Relaxed structures: Hf2ZrTi4N7

The amount of Cl in Hf2ZrTi4N7 was varied, by putting it in place of one N atom (site 5 of 7) in cells of 28 and 14 atoms. In each cell the atoms and the lattice relaxed.

Cl substituting for N (site 5 of 7) in Hf2ZrTi4N7 (I4mm), 7.14% Cl, relaxed in PBEsol (VASP):
28
Lattice="-3.0748 3.0748 0 -3.074 -3.074 0 -1.537 -1.537 16.26" pbc="T T T"
Hf -4.611 -1.537 1.815
N -3.074 -3.074 2.04
N -3.074 0 2.033
Hf -1.537 -1.537 2.594
Cl -4.611 -1.537 4.311
N -1.537 -1.537 4.795
Ti -3.074 -3.074 5.308
Ti -3.074 0 5.317
Ti -1.537 -1.537 7.161
N -3.074 -3.074 7.271
Ti -4.611 -1.537 7.333
N -3.074 0 7.263
Hf -3.074 -3.074 9.447
N -4.611 -1.537 9.445
Hf -3.074 0 9.418
N -1.537 -1.537 9.455
N -3.074 -3.074 11.614
N -3.074 0 11.642
Ti -4.611 -1.537 11.673
Ti -1.537 -1.537 11.703
Ti -3.074 -3.074 13.652
N -4.611 -1.537 13.708
N -1.537 -1.537 13.708
Ti -3.074 0 13.771
Zr -4.611 -1.537 15.908
Zr -1.537 -1.537 15.889
N -3.074 0 15.928
N -3.074 -3.074 15.954

Cl substituting for N (site 5 of 7) in Hf2ZrTi4N7 (I4mm), 14.3% Cl, relaxed in PBEsol (VASP):
14
Lattice="0 -3.0842 0 -3.0842 0 0 1.5421 -1.5421 -17.1911" pbc="T T T"
Hf 0 -3.084 -15.433
N -1.542 -1.542 -15.402
Cl 0 -3.084 -12.753
Ti -1.542 -1.542 -11.168
N -1.542 -1.542 -9.202
Ti 0 -3.084 -9.136
N 0 -3.084 -6.975
Hf -1.542 -1.542 -7.016
Ti 0 -3.084 -4.752
N -1.542 -1.542 -4.813
N 0 -3.084 -2.741
Ti -1.542 -1.542 -2.739
Zr 0 -3.084 -0.559
N -1.542 -1.542 -0.459
